Relaxed structures: CdZn2BiSb

Biaxial strain was applied to CdZn2BiSb in the (0001) plane. Positive strain is tensile. The atoms and the rest of the lattice relaxed, so that the only stress is the imposed one.

CdZn2BiSb (P-3m1), relaxed in r2SCAN (VASP):
{"group": "P-3m1", "cell": {"a": 4.361, "c": 15.22}, "sites": [["Bi", "2d", "1/3", "2/3", 0.8776], ["Cd", "1a", 0, 0, 0], ["Cd", "1b", 0, 0, 0.5], ["Sb", "2d", "1/3", "2/3", 0.382], ["Zn", "2d", "1/3", "2/3", 0.2053], ["Zn", "2d", "1/3", "2/3", 0.6907]]}

CdZn2BiSb (P-3m1), relaxed in PBEsol (GPAW):
{"group": "P-3m1", "cell": {"a": 4.299, "c": 15.096}, "sites": [["Bi", "2d", "1/3", "2/3", 0.8788], ["Cd", "1a", 0, 0, 0], ["Cd", "1b", 0, 0, 0.5], ["Sb", "2d", "1/3", "2/3", 0.3856], ["Zn", "2d", "1/3", "2/3", 0.2092], ["Zn", "2d", "1/3", "2/3", 0.6913]]}

CdZn2BiSb (P-3m1), relaxed in N12 (VASP):
{"group": "P-3m1", "cell": {"a": 4.334, "c": 15.171}, "sites": [["Bi", "2d", "1/3", "2/3", 0.8771], ["Cd", "1a", 0, 0, 0], ["Cd", "1b", 0, 0, 0.5], ["Sb", "2d", "1/3", "2/3", 0.3859], ["Zn", "2d", "1/3", "2/3", 0.2107], ["Zn", "2d", "1/3", "2/3", 0.6883]]}

CdZn2BiSb (P-3m1), -0.5% biaxial strain in the (0001) plane, relaxed in r2SCAN (VASP):
{"group": "P-3m1", "cell": {"a": 4.339, "c": 15.278}, "sites": [["Bi", "2d", "1/3", "2/3", 0.8773], ["Cd", "1a", 0, 0, 0], ["Cd", "1b", 0, 0, 0.5], ["Sb", "2d", "1/3", "2/3", 0.382], ["Zn", "2d", "1/3", "2/3", 0.206], ["Zn", "2d", "1/3", "2/3", 0.6911]]}

CdZn2BiSb (P-3m1), -0.5% biaxial strain in the (0001) plane, relaxed in PBEsol (GPAW):
{"group": "P-3m1", "cell": {"a": 4.278, "c": 15.155}, "sites": [["Bi", "2d", "1/3", "2/3", 0.8786], ["Cd", "1a", 0, 0, 0], ["Cd", "1b", 0, 0, 0.5], ["Sb", "2d", "1/3", "2/3", 0.3856], ["Zn", "2d", "1/3", "2/3", 0.2099], ["Zn", "2d", "1/3", "2/3", 0.6917]]}

CdZn2BiSb (P-3m1), -0.5% biaxial strain in the (0001) plane, relaxed in N12 (VASP):
{"group": "P-3m1", "cell": {"a": 4.313, "c": 15.237}, "sites": [["Bi", "2d", "1/3", "2/3", 0.8769], ["Cd", "1a", 0, 0, 0], ["Cd", "1b", 0, 0, 0.5], ["Sb", "2d", "1/3", "2/3", 0.3858], ["Zn", "2d", "1/3", "2/3", 0.2114], ["Zn", "2d", "1/3", "2/3", 0.6888]]}

CdZn2BiSb (P-3m1), -1% biaxial strain in the (0001) plane, relaxed in r2SCAN (VASP):
{"group": "P-3m1", "cell": {"a": 4.317, "c": 15.347}, "sites": [["Bi", "2d", "1/3", "2/3", 0.8766], ["Cd", "1a", 0, 0, 0], ["Cd", "1b", 0, 0, 0.5], ["Sb", "2d", "1/3", "2/3", 0.3826], ["Zn", "2d", "1/3", "2/3", 0.2079], ["Zn", "2d", "1/3", "2/3", 0.6911]]}

CdZn2BiSb (P-3m1), -1% biaxial strain in the (0001) plane, relaxed in PBEsol (GPAW):
{"group": "P-3m1", "cell": {"a": 4.257, "c": 15.216}, "sites": [["Bi", "2d", "1/3", "2/3", 0.8783], ["Cd", "1a", 0, 0, 0], ["Cd", "1b", 0, 0, 0.5], ["Sb", "2d", "1/3", "2/3", 0.3856], ["Zn", "2d", "1/3", "2/3", 0.2106], ["Zn", "2d", "1/3", "2/3", 0.6922]]}

CdZn2BiSb (P-3m1), -1% biaxial strain in the (0001) plane, relaxed in N12 (VASP):
{"group": "P-3m1", "cell": {"a": 4.291, "c": 15.304}, "sites": [["Bi", "2d", "1/3", "2/3", 0.8765], ["Cd", "1a", 0, 0, 0], ["Cd", "1b", 0, 0, 0.5], ["Sb", "2d", "1/3", "2/3", 0.3857], ["Zn", "2d", "1/3", "2/3", 0.2122], ["Zn", "2d", "1/3", "2/3", 0.6892]]}

CdZn2BiSb (P-3m1), -1.5% biaxial strain in the (0001) plane, relaxed in r2SCAN (VASP):
{"group": "P-3m1", "cell": {"a": 4.295, "c": 15.402}, "sites": [["Bi", "2d", "1/3", "2/3", 0.8764], ["Cd", "1a", 0, 0, 0], ["Cd", "1b", 0, 0, 0.5], ["Sb", "2d", "1/3", "2/3", 0.3825], ["Zn", "2d", "1/3", "2/3", 0.2084], ["Zn", "2d", "1/3", "2/3", 0.6914]]}

CdZn2BiSb (P-3m1), -1.5% biaxial strain in the (0001) plane, relaxed in PBEsol (GPAW):
{"group": "P-3m1", "cell": {"a": 4.235, "c": 15.278}, "sites": [["Bi", "2d", "1/3", "2/3", 0.8781], ["Cd", "1a", 0, 0, 0], ["Cd", "1b", 0, 0, 0.5], ["Sb", "2d", "1/3", "2/3", 0.3856], ["Zn", "2d", "1/3", "2/3", 0.2114], ["Zn", "2d", "1/3", "2/3", 0.6927]]}

CdZn2BiSb (P-3m1), -1.5% biaxial strain in the (0001) plane, relaxed in N12 (VASP):
{"group": "P-3m1", "cell": {"a": 4.269, "c": 15.37}, "sites": [["Bi", "2d", "1/3", "2/3", 0.8764], ["Cd", "1a", 0, 0, 0], ["Cd", "1b", 0, 0, 0.5], ["Sb", "2d", "1/3", "2/3", 0.3856], ["Zn", "2d", "1/3", "2/3", 0.2128], ["Zn", "2d", "1/3", "2/3", 0.6898]]}

CdZn2BiSb (P-3m1), -1.5% biaxial strain in the (0001) plane, other dimensions held, relaxed in r2SCAN (VASP):
{"group": "P-3m1", "cell": {"a": 4.295, "c": 15.218}, "sites": [["Bi", "2d", "1/3", "2/3", 0.8773], ["Cd", "1a", 0, 0, 0], ["Cd", "1b", 0, 0, 0.5], ["Sb", "2d", "1/3", "2/3", 0.3832], ["Zn", "2d", "1/3", "2/3", 0.2078], ["Zn", "2d", "1/3", "2/3", 0.6913]]}

CdZn2BiSb (P-3m1), -1.5% biaxial strain in the (0001) plane, other dimensions held, relaxed in PBEsol (GPAW):
{"group": "P-3m1", "cell": {"a": 4.235, "c": 15.093}, "sites": [["Bi", "2d", "1/3", "2/3", 0.8791], ["Cd", "1a", 0, 0, 0], ["Cd", "1b", 0, 0, 0.5], ["Sb", "2d", "1/3", "2/3", 0.3862], ["Zn", "2d", "1/3", "2/3", 0.2105], ["Zn", "2d", "1/3", "2/3", 0.6925]]}

CdZn2BiSb (P-3m1), -1.5% biaxial strain in the (0001) plane, other dimensions held, relaxed in N12 (VASP):
{"group": "P-3m1", "cell": {"a": 4.269, "c": 15.169}, "sites": [["Bi", "2d", "1/3", "2/3", 0.8774], ["Cd", "1a", 0, 0, 0], ["Cd", "1b", 0, 0, 0.5], ["Sb", "2d", "1/3", "2/3", 0.3864], ["Zn", "2d", "1/3", "2/3", 0.2119], ["Zn", "2d", "1/3", "2/3", 0.6894]]}
